Monoclinic HfNb3Si3Ge from first principles

HfNb3Si3Ge was derived from HfTi3Si3Ge (Pm; itself made from TiSi by substitution) by replacing Ti by Nb.

How was it computed?
The geometry is from PBE (VASP, 500 eV cutoff) under symmetry constraints. Values from the machine-learned potential MACE-MPA-0 follow a separate relaxation.

Computing times, on virtual CPUs of a shared server
Method | k-points | One run
PBE (VASP) | 7×9×5 | 2.7 min on 2 CPUs
MACE-MPA-0 | n/a | under 1 s on 1 CPU
One run is the wall time to compute the 8-atom cell from scratch, at fixed geometry with those k-points, plus any analysis of its bands, orbitals and charges, which differs between methods.

The density of states is a broadened average over interpolated bands, and can be 20% or more from the value at the Fermi level itself.

What does the calculation predict?
Method | Formation energy (eV/atom) | Volume per atom (Å³) | Bulk modulus (GPa) | Density of states at E_F (states/eV per atom)
PBE | −0.551 | 16.25 | n/a | 0.57
MACE-MPA-0 | −0.570 | 16.06 | 183 | n/a

It has no band gap in PBE, and the states at the Fermi level are mainly Nb d.

What is known of its stability?
At 0 K, MACE-MPA-0 finds no imaginary vibration in a supercell of 64 atoms.

Where are the atoms?
data_HfNb3Si3Ge
_symmetry_space_group_name_H-M 'Pm'
_symmetry_Int_Tables_number 6
_cell_length_a 5.126
_cell_length_b 3.777
_cell_length_c 6.715
_cell_angle_alpha 90
_cell_angle_beta 90.49
_cell_angle_gamma 90
loop_
_atom_site_label
_atom_site_fract_x
_atom_site_fract_y
_atom_site_fract_z
Si1 0.355 0 0.1982
Si2 0.5632 0 0.711
Si3 0.8332 0.5 0.798
Nb1 0.5666 0.5 0.439
Nb2 0.3225 0.5 0.9182
Nb3 0.8297 0 0.0618
Ge1 0.0487 0.5 0.2919
Hf1 0.0751 0 0.5817